Relaxed structures: PbZrO2Se

In PbZrO2Se, every Zr atom was replaced by V or Sn. Each began in the structure of PbZrO2Se, and the atoms and the lattice relaxed within its symmetry.

PbVO2Se (P4/mmm), spin-polarized, unstable to distortion according to a learned potential, relaxed in PBEsol (Quantum ESPRESSO):
{"group": "P4/mmm", "cell": {"a": 3.909, "c": 5.044}, "sites": [["O", "2e", 0, 0.5, 0.5], ["Pb", "1a", 0, 0, 0], ["Se", "1c", 0.5, 0.5, 0], ["V", "1d", 0.5, 0.5, 0.5]]}

PbSnO2Se (P4/mmm), unstable to distortion according to a learned potential, relaxed in PBEsol (Quantum ESPRESSO):
{"group": "P4/mmm", "cell": {"a": 4.125, "c": 5.305}, "sites": [["O", "2e", 0, 0.5, 0.5], ["Pb", "1a", 0, 0, 0], ["Se", "1c", 0.5, 0.5, 0], ["Sn", "1d", 0.5, 0.5, 0.5]]}

PbVO2Se (P4/mmm), held on the lattice of PbZrO2Se, spin-polarized, relaxed in PBEsol (Quantum ESPRESSO):
{"group": "P4/mmm", "cell": {"a": 4.137, "c": 5.425}, "sites": [["O", "2e", 0, 0.5, 0.5], ["Pb", "1a", 0, 0, 0], ["Se", "1c", 0.5, 0.5, 0], ["V", "1d", 0.5, 0.5, 0.5]]}
